Relaxed structures: MoSe2

One point defect at a time was put into MoSe2: Mo vacancy; Mo-on-Se antisite. The perfect cell has 24 atoms. Its lattice was held, and the atoms relaxed.

A neutral Mo vacancy in MoSe2 (P63/mmc), 24-atom cell, relaxed in r2SCAN+rVV10 (VASP):
{"group": "P-6m2", "cell": {"a": 6.618, "c": 13.102}, "sites": [["Mo", "1f", "2/3", "1/3", 0.5], ["Mo", "3j", 0.001, 0.5005, 0], ["Mo", "3k", 0.1667, 0.3333, 0.5], ["Se", "2g", 0, 0, 0.3734], ["Se", "2i", "2/3", "1/3", 0.126], ["Se", "6n", 0, 0.5, 0.3733], ["Se", "6n", 0.1646, 0.3293, 0.1244]]}

A neutral Mo vacancy in MoSe2 (P63/mmc), 24-atom cell, relaxed in rev-vdW-DF2 (VASP):
{"group": "P-6m2", "cell": {"a": 6.605, "c": 13.021}, "sites": [["Mo", "1f", "2/3", "1/3", 0.5], ["Mo", "3j", 0.5012, 0.0025, 0], ["Mo", "3k", 0.1667, 0.3333, 0.5], ["Se", "2g", 0, 0, 0.3713], ["Se", "2i", "2/3", "1/3", 0.1293], ["Se", "6n", 0.0001, 0.5, 0.3711], ["Se", "6n", 0.1631, 0.3262, 0.1258]]}

A neutral Mo-on-Se antisite in MoSe2 (P63/mmc), 24-atom cell, spin-polarized, relaxed in r2SCAN+rVV10 (VASP):
{"group": "P3m1", "cell": {"a": 6.618, "c": 13.102}, "sites": [["Mo", "1a", 0, 0, 0.2527], ["Mo", "1a", 0, 0, 0.6014], ["Mo", "1c", "2/3", "1/3", 0.747], ["Mo", "3d", 0.1629, 0.3257, 0.7479], ["Mo", "3d", 0.5003, 0.0007, 0.2548], ["Se", "1a", 0, 0, 0.8759], ["Se", "1c", "2/3", "1/3", 0.1276], ["Se", "1c", "2/3", "1/3", 0.3814], ["Se", "3d", 0.165, 0.33, 0.3812], ["Se", "3d", 0.1673, 0.3346, 0.1272], ["Se", "3d", 0.5004, 0.0008, 0.8738], ["Se", "3d", 0.502, 0.004, 0.6198]]}

A neutral Mo-on-Se antisite in MoSe2 (P63/mmc), 24-atom cell, spin-polarized, relaxed in rev-vdW-DF2 (VASP):
{"group": "P3m1", "cell": {"a": 6.605, "c": 13.021}, "sites": [["Mo", "1a", 0, 0, 0.2525], ["Mo", "1a", 0, 0, 0.6028], ["Mo", "1c", "2/3", "1/3", 0.7469], ["Mo", "3d", 0.1624, 0.3247, 0.7473], ["Mo", "3d", 0.5003, 0.0006, 0.2548], ["Se", "1a", 0, 0, 0.8784], ["Se", "1c", "2/3", "1/3", 0.1254], ["Se", "1c", "2/3", "1/3", 0.3835], ["Se", "3d", 0.1647, 0.3295, 0.3834], ["Se", "3d", 0.1674, 0.3349, 0.125], ["Se", "3d", 0.5005, 0.001, 0.8759], ["Se", "3d", 0.5021, 0.0041, 0.6171]]}
